GdCuO2 (P63/mmc)

The starting structure is a calculated one from the Open Quantum Materials Database.

Method
VASP relaxed the cell in PBEsol, with PBE PAW potentials (O, Cu, Gd), a 520 eV cutoff, Gaussian smearing of 0.02 eV. That geometry also served for the hybrid HSE06 (VASP). A copy was also relaxed with the machine-learned potential SevenNet-l3i5 and r2SCAN (VASP).

Computing times, on virtual CPUs of a shared Intel Xeon server
Method | k-points | One run
PBEsol (VASP) | 8×8×2 | 3.6 min on 16 CPUs
r2SCAN (VASP) | 8×8×2 | 10 min on 16 CPUs
r2SCANh (VASP) | 4×4×1 | 9.2 min on 8 CPUs
HSE06 (VASP) | 4×4×1 | 12 min on 8 CPUs
SevenNet-l3i5 | n/a | 1.8 s on 1 CPU
One run is the wall time to compute the 8-atom cell from scratch, at fixed geometry with those k-points, plus any analysis of its bands, orbitals and charges, which differs between methods.

PBEsol: Without U the 4f levels lie too near the Fermi level. HSE06: An open 4f shell can settle in one of several states. r2SCAN: Without U the 4f levels lie too near the Fermi level. The spins were started parallel, and another order may lie lower.

Structure
Hexagonal, P63/mmc (No. 194), with a = 3.590 Å, c = 11.283 Å
O 4f (1/3, 2/3, 0.0904)
Cu 2c (1/3, 2/3, 1/4)
Gd 2a (0, 0, 0)

Gd has 6 O at 2.31 Å.

Properties
Property | Method and value
Band gap (eV) | PBEsol gives 2.12, HSE06 gives 3.85, r2SCAN gives 2.79
Formation energy (eV/atom) | PBEsol gives −2.380, SevenNet-l3i5 gives −2.341
Spin moment per atom (μB) | PBEsol gives 1.75, HSE06 gives 1.75, r2SCAN gives 1.75
Volume per atom (Å³) | PBEsol gives 15.74, SevenNet-l3i5 gives 16.36, r2SCAN gives 16.03
Bulk modulus (GPa) | SevenNet-l3i5 gives 111

In PBEsol the valence edge is mainly Cu d and O p; the conduction edge is mainly Gd f.

Stability
At 0 K, SevenNet-l3i5 finds no imaginary vibration in a supercell of 32 atoms.